Relaxed structures from a DFT study of Sn on In's site in InSb (F-43m)

They can include metastable forms and reference structures, such as a clean host or a free molecule. Learned potentials proposed many of the starting structures, and made any amorphous part.

A periodic cell (In26Sb27Sn, charge +1), relaxed in r2SCAN+rVV10:
54
Lattice="9.7811 0 -9.7811 0 9.7811 -9.7811 9.7811 9.7811 0" pbc="T T T"
Sb 11.427 11.426 -17.911
Sb 14.677 14.678 -17.926
Sb 17.925 17.92 -17.926
Sb 11.411 8.155 -14.653
Sb 8.152 11.409 -14.66
Sb 14.676 11.425 -14.67
Sb 11.422 14.674 -14.671
Sb 17.926 14.678 -14.673
Sb 14.671 17.933 -14.672
In 6.523 6.527 -13.038
In 9.781 9.784 -13.028
In 13.039 13.038 -13.033
Sb 11.404 4.906 -11.407
Sb 8.147 8.156 -11.412
Sb 14.653 8.152 -11.409
Sb 4.897 11.411 -11.405
Sb 11.41 11.414 -11.409
Sb 17.913 11.421 -11.432
Sb 8.152 14.654 -11.412
Sb 14.666 14.68 -11.417
Sb 11.421 17.923 -11.416
Sn 9.782 0.008 -9.78
In 6.508 3.273 -9.756
In 9.78 6.539 -9.781
In 6.53 9.784 -9.781
In 13.029 9.783 -9.778
In 9.783 13.033 -9.777
In 3.275 6.512 -9.741
Sb 8.152 4.905 -8.159
Sb 8.152 11.411 -8.152
Sb 14.662 11.409 -8.155
Sb 4.908 8.156 -8.148
Sb 11.411 8.153 -8.149
Sb 11.412 14.659 -8.148
In 6.512 0.026 -6.511
In 3.268 3.259 -6.516
In 9.746 3.277 -6.506
In 0.036 6.511 -6.503
In 6.519 6.511 -6.515
In 13.042 6.527 -6.523
In 3.276 9.748 -6.502
In 9.779 9.779 -6.529
In 6.53 13.04 -6.527
Sb 4.891 4.888 -4.89
Sb 8.155 8.146 -4.903
Sb 11.408 11.409 -4.905
In 3.272 0.03 -3.271
In 0.032 3.272 -3.273
In 6.514 3.257 -3.262
In 3.265 6.511 -3.262
In 9.757 6.503 -3.268
In 6.505 9.739 -3.276
In 3.269 3.279 -0.026
In 6.511 6.508 -0.036

A periodic cell (In26Sb27Sn, charge -1), relaxed in r2SCAN+rVV10:
54
Lattice="9.7811 0 -9.7811 0 9.7811 -9.7811 9.7811 9.7811 0" pbc="T T T"
In 12.873 12.879 -19.482
In 16.232 16.263 -19.407
Sb 11.028 11.089 -18.311
Sb 14.562 14.558 -17.927
Sb 17.875 17.921 -17.772
In 12.869 9.921 -16.475
In 9.868 12.891 -16.464
In 16.292 13.062 -16.274
In 13.067 16.287 -16.276
In 9.815 6.535 -16.218
In 6.531 9.854 -16.177
Sb 14.591 11.407 -14.751
Sb 11.413 14.575 -14.771
Sb 11.463 8.214 -14.654
Sb 8.204 11.499 -14.62
Sb 17.949 14.655 -14.629
Sb 14.706 17.92 -14.634
In 13.069 13.067 -13.054
In 9.935 16.28 -13.097
In 9.868 3.318 -12.999
In 6.572 6.533 -12.99
In 13.114 6.628 -12.984
In 9.811 9.814 -13.019
In 3.385 9.855 -13.028
In 16.312 9.987 -13.035
In 6.601 13.152 -12.966
Sb 11.494 4.949 -11.368
Sb 8.191 8.182 -11.373
Sb 11.448 11.45 -11.384
Sb 4.948 11.501 -11.36
Sb 14.711 14.661 -11.394
Sb 11.564 17.94 -11.449
Sb 14.768 8.237 -11.349
Sb 18.031 11.504 -11.309
Sb 8.223 14.786 -11.337
In 6.544 9.812 -9.752
In 6.56 3.324 -9.698
In 3.339 6.539 -9.748
In 9.818 6.541 -9.745
In 13.08 9.827 -9.738
In 9.816 13.078 -9.746
Sb 8.195 4.95 -8.069
Sb 4.907 8.214 -8.098
Sb 11.453 8.179 -8.115
Sb 8.181 11.447 -8.116
Sb 14.703 11.455 -8.086
Sb 11.448 14.719 -8.114
In 3.315 3.341 -6.468
In 6.579 6.628 -6.451
In 9.829 9.824 -6.485
Sb 11.479 11.453 -4.861
Sb 4.946 4.973 -4.836
Sb 8.214 8.239 -4.799
Sn 8.825 8.726 -0.941

A periodic cell (In26Sb27Sn, atomic moments summing to 0.5 μB), relaxed in r2SCAN+rVV10:
54
Lattice="9.7811 0 -9.7811 0 9.7811 -9.7811 9.7811 9.7811 0" pbc="T T T"
In 16.293 16.287 -19.55
Sb 11.388 11.419 -17.94
Sb 14.655 14.655 -17.93
Sb 17.871 17.91 -17.843
In 16.302 13.041 -16.295
In 13.042 16.295 -16.296
Sb 11.406 8.15 -14.664
Sb 8.139 11.41 -14.659
Sb 14.668 11.403 -14.672
Sb 11.406 14.657 -14.679
Sb 17.928 14.66 -14.65
Sb 14.667 17.914 -14.658
In 6.524 6.518 -13.034
In 9.779 9.782 -13.035
In 13.044 13.04 -13.039
In 9.793 16.295 -13.039
Sb 11.408 4.906 -11.411
Sb 14.675 8.15 -11.399
Sb 8.148 8.155 -11.409
Sb 4.894 11.412 -11.413
Sb 11.411 11.415 -11.408
Sb 17.932 11.448 -11.396
Sb 8.154 14.677 -11.405
Sb 14.677 14.67 -11.41
Sb 11.472 17.925 -11.443
In 6.5 3.269 -9.757
In 3.271 6.508 -9.773
In 9.78 6.53 -9.778
In 6.521 9.784 -9.778
In 13.037 9.779 -9.777
In 9.78 13.04 -9.776
Sn 9.743 19.487 -9.778
Sb 8.143 4.907 -8.151
Sb 4.892 8.153 -8.151
Sb 11.413 8.15 -8.144
Sb 8.15 11.413 -8.146
Sb 14.658 11.413 -8.143
Sb 11.409 14.675 -8.149
In 6.473 0.01 -6.48
In 3.257 3.267 -6.52
In 9.745 3.261 -6.516
In 0.002 6.496 -6.494
In 6.518 6.528 -6.51
In 3.248 9.77 -6.526
In 9.78 9.778 -6.517
Sb 4.891 4.892 -4.888
Sb 8.158 8.151 -4.88
Sb 11.415 11.411 -4.896
In 3.281 0.008 -3.285
In 0.022 3.26 -3.264
In 6.521 3.267 -3.252
In 3.267 6.524 -3.258
In 6.529 9.777 -3.247
In 3.252 3.255 -0.021

A periodic cell (In63Sb64Sn, charge +1), relaxed in r2SCAN+rVV10:
128
Lattice="-13.0415 0 13.0415 0 13.0415 13.0415 -13.0415 13.0415 0" pbc="T T T"
In -3.277 3.274 0.029
In -6.522 6.52 0.003
In -9.767 9.768 0.039
In -3.271 0.031 3.27
In -6.529 3.263 3.266
In -0.037 3.274 3.274
In -9.772 6.508 3.269
In -3.269 6.525 3.265
In -13.004 9.767 3.276
In -6.511 9.77 3.271
In -9.764 13.006 3.279
Sb -4.892 4.888 4.889
Sb -8.149 8.146 4.893
Sb -11.409 11.411 4.914
Sb -14.672 14.67 4.91
In -6.521 -0.001 6.519
In -9.773 3.264 6.511
In -3.271 3.264 6.528
In -13.038 6.52 6.519
In -6.521 6.514 6.52
In -0.005 6.519 6.521
In -16.301 9.783 6.525
In -9.772 9.769 6.531
In -3.268 9.767 6.511
In -13.042 13.043 6.544
In -6.52 13.034 6.521
In -9.784 16.301 6.527
Sb -4.893 8.146 8.148
Sb -8.152 4.888 8.15
Sb -11.417 8.152 8.154
Sb -14.676 11.411 8.158
Sb -8.153 11.414 8.154
Sb -17.933 14.666 8.153
Sb -11.409 14.676 8.16
Sb -14.669 17.926 8.151
In -9.769 0.033 9.769
In -13.008 3.273 9.765
In -6.516 3.264 9.774
In -16.3 6.527 9.781
In -9.776 6.525 9.773
In -3.271 6.506 9.771
In -19.559 9.783 9.782
In -13.04 9.786 9.783
In -6.532 9.767 9.772
In -0.032 9.763 9.768
In -16.301 13.045 9.785
In -9.786 13.037 9.784
In -3.276 13.001 9.765
In -13.045 16.299 9.786
In -6.527 16.298 9.781
In -9.781 19.556 9.785
Sb -11.414 4.909 11.413
Sb -8.156 8.149 11.416
Sb -14.676 8.162 11.408
Sb -17.928 11.41 11.409
Sb -11.414 11.414 11.414
Sb -4.914 11.408 11.41
Sb -21.175 14.672 11.414
Sb -14.67 14.67 11.414
Sb -8.16 14.674 11.408
Sb -17.932 17.926 11.415
Sb -11.408 17.925 11.41
Sb -14.672 21.167 11.409
Sn -13.042 0.005 13.04
In -9.769 3.276 13.011
In -13.043 6.545 13.04
In -6.519 6.521 13.038
In -16.301 9.786 13.044
In -9.785 9.784 13.038
In -3.272 9.766 13.002
In -19.541 13.043 13.043
In -13.042 13.041 13.041
In -6.544 13.041 13.041
In -16.298 16.298 13.039
In -9.785 16.297 13.045
In -13.041 19.54 13.043
Sb -14.672 4.909 14.668
Sb -17.93 8.152 14.667
Sb -11.409 8.159 14.675
Sb -21.17 11.411 14.676
Sb -14.67 11.414 14.669
Sb -8.158 11.408 14.674
Sb -24.438 14.683 14.689
Sb -17.924 14.675 14.675
Sb -11.414 14.669 14.67
Sb -4.909 14.67 14.669
Sb -21.195 17.931 14.678
Sb -14.673 17.924 14.675
Sb -8.152 17.928 14.667
Sb -17.925 21.198 14.675
Sb -11.41 21.171 14.674
Sb -14.679 24.437 14.681
In -9.784 6.527 16.301
In -13.046 9.784 16.298
In -6.524 9.782 16.299
In -16.299 13.037 16.298
In -9.786 13.042 16.298
In -19.556 16.302 16.3
In -13.039 16.296 16.299
In -16.299 19.558 16.299
Sb -14.668 8.149 17.927
Sb -17.929 11.414 17.931
Sb -11.409 11.408 17.925
Sb -21.193 14.68 17.932
Sb -14.676 14.673 17.924
Sb -8.152 14.665 17.929
Sb -24.449 17.929 17.928
Sb -17.933 17.935 17.933
Sb -11.416 17.928 17.93
Sb -21.19 21.192 17.933
Sb -14.676 21.198 17.928
Sb -17.926 24.448 17.925
In -13.043 13.039 19.54
In -9.782 9.783 19.558
In -16.3 16.299 19.556
In -19.562 19.563 19.562
Sb -14.672 11.407 21.172
Sb -17.928 14.677 21.195
Sb -11.412 14.67 21.172
Sb -21.19 17.935 21.191
Sb -14.678 17.929 21.194
Sb -24.445 21.193 21.196
Sb -17.934 21.193 21.191
Sb -21.198 24.45 21.198
Sb -14.687 14.684 24.435
Sb -17.932 17.931 24.444
Sb -21.198 21.199 24.449
Sb -24.442 24.439 24.445

A periodic cell (In26Sb27Sn, charge +1), relaxed in HSE06:
54
Lattice="9.7811 0 -9.7811 0 9.7811 -9.7811 9.7811 9.7811 0" pbc="T T T"
Sb 11.427 11.426 -17.911
Sb 14.677 14.678 -17.926
Sb 17.925 17.92 -17.926
Sb 11.411 8.155 -14.653
Sb 8.152 11.409 -14.66
Sb 14.676 11.425 -14.67
Sb 11.422 14.674 -14.671
Sb 17.926 14.678 -14.673
Sb 14.671 17.933 -14.672
In 6.523 6.527 -13.038
In 9.781 9.784 -13.028
In 13.039 13.038 -13.033
Sb 11.404 4.906 -11.407
Sb 8.147 8.156 -11.412
Sb 14.653 8.152 -11.409
Sb 4.897 11.411 -11.405
Sb 11.41 11.414 -11.409
Sb 17.913 11.421 -11.432
Sb 8.152 14.654 -11.412
Sb 14.666 14.68 -11.417
Sb 11.421 17.923 -11.416
Sn 9.782 0.008 -9.78
In 6.508 3.273 -9.756
In 9.78 6.539 -9.781
In 6.53 9.784 -9.781
In 13.029 9.783 -9.778
In 9.783 13.033 -9.777
In 3.275 6.512 -9.741
Sb 8.152 4.905 -8.159
Sb 8.152 11.411 -8.152
Sb 14.662 11.409 -8.155
Sb 4.908 8.156 -8.148
Sb 11.411 8.153 -8.149
Sb 11.412 14.659 -8.148
In 6.512 0.026 -6.511
In 3.268 3.259 -6.516
In 9.746 3.277 -6.506
In 0.036 6.511 -6.503
In 6.519 6.511 -6.515
In 13.042 6.527 -6.523
In 3.276 9.748 -6.502
In 9.779 9.779 -6.529
In 6.53 13.04 -6.527
Sb 4.891 4.888 -4.89
Sb 8.155 8.146 -4.903
Sb 11.408 11.409 -4.905
In 3.272 0.03 -3.271
In 0.032 3.272 -3.273
In 6.514 3.257 -3.262
In 3.265 6.511 -3.262
In 9.757 6.503 -3.268
In 6.505 9.739 -3.276
In 3.269 3.279 -0.026
In 6.511 6.508 -0.036

A periodic cell (In26Sb27Sn, net moment 1 μB), relaxed in HSE06:
54
Lattice="9.7811 0 -9.7811 0 9.7811 -9.7811 9.7811 9.7811 0" pbc="T T T"
In 16.293 16.292 -19.541
Sb 11.385 11.415 -17.945
Sb 14.655 14.653 -17.929
Sb 17.857 17.911 -17.831
In 9.775 6.502 -16.277
In 16.298 13.039 -16.295
In 13.04 16.293 -16.297
Sb 11.405 8.149 -14.666
Sb 8.137 11.41 -14.661
Sb 14.667 11.399 -14.67
Sb 11.406 14.657 -14.679
Sb 17.926 14.658 -14.654
Sb 14.666 17.906 -14.661
In 6.524 6.517 -13.033
In 13.05 6.529 -13.037
In 9.779 9.784 -13.037
In 16.311 9.781 -13.026
In 13.043 13.04 -13.041
In 6.525 13.053 -13.029
In 9.797 16.297 -13.038
Sb 11.492 17.92 -11.462
Sb 11.411 4.903 -11.411
Sb 8.148 8.155 -11.408
Sb 14.677 8.151 -11.397
Sb 4.893 11.412 -11.415
Sb 11.411 11.412 -11.408
Sb 17.929 11.453 -11.399
Sb 8.155 14.683 -11.399
Sb 14.677 14.665 -11.412
In 6.501 3.272 -9.757
In 3.273 6.507 -9.78
In 9.78 6.528 -9.777
In 6.519 9.786 -9.777
In 13.038 9.78 -9.775
In 9.781 13.04 -9.776
Sn 9.747 19.48 -9.79
Sb 4.888 8.151 -8.151
Sb 8.143 4.905 -8.146
Sb 11.412 8.149 -8.143
Sb 8.15 11.412 -8.145
Sb 14.661 11.411 -8.14
Sb 11.405 14.679 -8.149
In 6.47 0.005 -6.474
In 3.254 3.269 -6.52
In 9.752 3.26 -6.516
In 6.519 6.532 -6.508
In 3.246 9.774 -6.527
In 9.781 9.781 -6.517
Sb 4.889 4.892 -4.887
Sb 8.159 8.152 -4.877
Sb 11.416 11.411 -4.893
In 3.291 0.005 -3.292
In 0.018 3.264 -3.264
In 3.253 3.255 -0.017

A periodic cell (In26Sb27Sn, charge -1), relaxed in HSE06:
54
Lattice="9.7811 0 -9.7811 0 9.7811 -9.7811 9.7811 9.7811 0" pbc="T T T"
In 12.884 12.888 -19.472
In 16.242 16.269 -19.415
Sb 11.044 11.1 -18.296
Sb 14.576 14.574 -17.927
Sb 17.877 17.92 -17.779
In 12.877 9.923 -16.467
In 9.876 12.897 -16.455
In 16.295 13.062 -16.275
In 13.067 16.29 -16.275
In 9.812 6.537 -16.226
In 6.533 9.847 -16.186
Sb 11.413 14.586 -14.759
Sb 11.461 8.213 -14.66
Sb 14.6 11.408 -14.743
Sb 8.202 11.494 -14.627
Sb 17.953 14.658 -14.632
Sb 14.708 17.924 -14.633
In 13.069 13.066 -13.05
In 9.928 16.284 -13.09
In 9.861 3.315 -12.997
In 6.571 6.531 -12.992
In 13.107 6.624 -12.985
In 3.374 9.846 -13.025
In 9.812 9.814 -13.021
In 16.313 9.975 -13.033
In 6.596 13.141 -12.969
Sb 11.491 4.941 -11.367
Sb 8.19 8.184 -11.374
Sb 14.768 8.23 -11.354
Sb 11.446 11.448 -11.38
Sb 4.939 11.494 -11.361
Sb 14.71 14.664 -11.39
Sb 11.557 17.936 -11.447
Sb 18.018 11.502 -11.321
Sb 8.216 14.787 -11.345
In 6.542 9.813 -9.751
In 6.562 3.32 -9.703
In 3.333 6.54 -9.749
In 9.818 6.539 -9.746
In 13.084 9.823 -9.74
In 9.813 13.084 -9.749
Sb 8.197 4.942 -8.072
Sb 4.903 8.215 -8.1
Sb 11.451 8.182 -8.115
Sb 8.185 11.446 -8.117
Sb 14.705 11.456 -8.089
Sb 11.448 14.719 -8.114
In 3.313 3.337 -6.47
In 6.578 6.624 -6.456
In 9.827 9.822 -6.481
Sb 11.475 11.454 -4.857
Sb 4.947 4.97 -4.835
Sb 8.209 8.232 -4.798
Sn 8.842 8.751 -0.925

A periodic cell (In26Sb27Sn, charge +1), relaxed in DD-RSH-CAM:
54
Lattice="9.7811 0 -9.7811 0 9.7811 -9.7811 9.7811 9.7811 0" pbc="T T T"
Sb 11.427 11.426 -17.911
Sb 14.677 14.678 -17.926
Sb 17.925 17.92 -17.926
Sb 11.411 8.155 -14.653
Sb 8.152 11.409 -14.66
Sb 14.676 11.425 -14.67
Sb 11.422 14.674 -14.671
Sb 17.926 14.678 -14.673
Sb 14.671 17.933 -14.672
In 6.523 6.527 -13.038
In 9.781 9.784 -13.028
In 13.039 13.038 -13.033
Sb 11.404 4.906 -11.407
Sb 8.147 8.156 -11.412
Sb 14.653 8.152 -11.409
Sb 4.897 11.411 -11.405
Sb 11.41 11.414 -11.409
Sb 17.913 11.421 -11.432
Sb 8.152 14.654 -11.412
Sb 14.666 14.68 -11.417
Sb 11.421 17.923 -11.416
Sn 9.782 0.008 -9.78
In 6.508 3.273 -9.756
In 9.78 6.539 -9.781
In 6.53 9.784 -9.781
In 13.029 9.783 -9.778
In 9.783 13.033 -9.777
In 3.275 6.512 -9.741
Sb 8.152 4.905 -8.159
Sb 8.152 11.411 -8.152
Sb 14.662 11.409 -8.155
Sb 4.908 8.156 -8.148
Sb 11.411 8.153 -8.149
Sb 11.412 14.659 -8.148
In 6.512 0.026 -6.511
In 3.268 3.259 -6.516
In 9.746 3.277 -6.506
In 0.036 6.511 -6.503
In 6.519 6.511 -6.515
In 13.042 6.527 -6.523
In 3.276 9.748 -6.502
In 9.779 9.779 -6.529
In 6.53 13.04 -6.527
Sb 4.891 4.888 -4.89
Sb 8.155 8.146 -4.903
Sb 11.408 11.409 -4.905
In 3.272 0.03 -3.271
In 0.032 3.272 -3.273
In 6.514 3.257 -3.262
In 3.265 6.511 -3.262
In 9.757 6.503 -3.268
In 6.505 9.739 -3.276
In 3.269 3.279 -0.026
In 6.511 6.508 -0.036

A periodic cell (In26Sb27Sn, net moment 1 μB), relaxed in DD-RSH-CAM:
54
Lattice="9.7811 0 -9.7811 0 9.7811 -9.7811 9.7811 9.7811 0" pbc="T T T"
In 16.293 16.287 -19.55
Sb 11.388 11.419 -17.94
Sb 14.655 14.655 -17.93
Sb 17.871 17.91 -17.843
In 16.302 13.041 -16.295
In 13.042 16.295 -16.296
Sb 11.406 8.15 -14.664
Sb 8.139 11.41 -14.659
Sb 14.668 11.403 -14.672
Sb 11.406 14.657 -14.679
Sb 17.928 14.66 -14.65
Sb 14.667 17.914 -14.658
In 6.524 6.518 -13.034
In 9.779 9.782 -13.035
In 13.044 13.04 -13.039
In 9.793 16.295 -13.039
Sb 11.408 4.906 -11.411
Sb 14.675 8.15 -11.399
Sb 8.148 8.155 -11.409
Sb 4.894 11.412 -11.413
Sb 11.411 11.415 -11.408
Sb 17.932 11.448 -11.396
Sb 8.154 14.677 -11.405
Sb 14.677 14.67 -11.41
Sb 11.472 17.925 -11.443
In 6.5 3.269 -9.757
In 3.271 6.508 -9.773
In 9.78 6.53 -9.778
In 6.521 9.784 -9.778
In 13.037 9.779 -9.777
In 9.78 13.04 -9.776
Sn 9.743 19.487 -9.778
Sb 8.143 4.907 -8.151
Sb 4.892 8.153 -8.151
Sb 11.413 8.15 -8.144
Sb 8.15 11.413 -8.146
Sb 14.658 11.413 -8.143
Sb 11.409 14.675 -8.149
In 6.473 0.01 -6.48
In 3.257 3.267 -6.52
In 9.745 3.261 -6.516
In 0.002 6.496 -6.494
In 6.518 6.528 -6.51
In 3.248 9.77 -6.526
In 9.78 9.778 -6.517
Sb 4.891 4.892 -4.888
Sb 8.158 8.151 -4.88
Sb 11.415 11.411 -4.896
In 3.281 0.008 -3.285
In 0.022 3.26 -3.264
In 6.521 3.267 -3.252
In 3.267 6.524 -3.258
In 6.529 9.777 -3.247
In 3.252 3.255 -0.021

A periodic cell (In26Sb27Sn, charge -1), relaxed in DD-RSH-CAM:
54
Lattice="9.7811 0 -9.7811 0 9.7811 -9.7811 9.7811 9.7811 0" pbc="T T T"
In 12.868 12.872 -19.463
In 16.241 16.27 -19.408
Sb 11.007 11.063 -18.333
Sb 14.568 14.567 -17.931
Sb 17.885 17.931 -17.78
In 12.861 9.935 -16.483
In 9.886 12.882 -16.471
In 16.293 13.062 -16.275
In 13.068 16.288 -16.275
In 9.814 6.54 -16.226
In 6.535 9.851 -16.184
Sb 11.409 14.58 -14.766
Sb 11.468 8.218 -14.664
Sb 14.594 11.403 -14.748
Sb 8.207 11.502 -14.628
Sb 17.955 14.657 -14.632
Sb 14.708 17.925 -14.633
In 13.069 13.066 -13.053
In 9.935 16.285 -13.09
In 9.864 3.315 -12.994
In 6.572 6.531 -12.991
In 13.11 6.627 -12.983
In 9.812 9.814 -13.024
In 3.377 9.851 -13.023
In 16.317 9.986 -13.029
In 6.6 13.145 -12.966
Sb 11.497 4.94 -11.363
Sb 8.191 8.185 -11.373
Sb 14.777 8.233 -11.354
Sb 11.447 11.448 -11.381
Sb 4.938 11.502 -11.356
Sb 14.71 14.663 -11.389
Sb 11.556 17.948 -11.438
Sb 18.034 11.499 -11.305
Sb 8.219 14.797 -11.343
In 6.54 9.813 -9.75
In 9.812 13.084 -9.751
In 6.565 3.32 -9.7
In 3.334 6.543 -9.747
In 9.818 6.536 -9.746
In 13.084 9.821 -9.742
Sb 8.2 4.94 -8.066
Sb 4.899 8.22 -8.094
Sb 11.451 8.181 -8.115
Sb 8.184 11.446 -8.116
Sb 14.705 11.454 -8.09
Sb 11.447 14.72 -8.115
In 3.312 3.337 -6.47
In 6.579 6.627 -6.454
In 9.825 9.82 -6.48
Sb 11.475 11.453 -4.857
Sb 4.947 4.971 -4.835
Sb 8.209 8.235 -4.789
Sn 8.835 8.742 -0.931
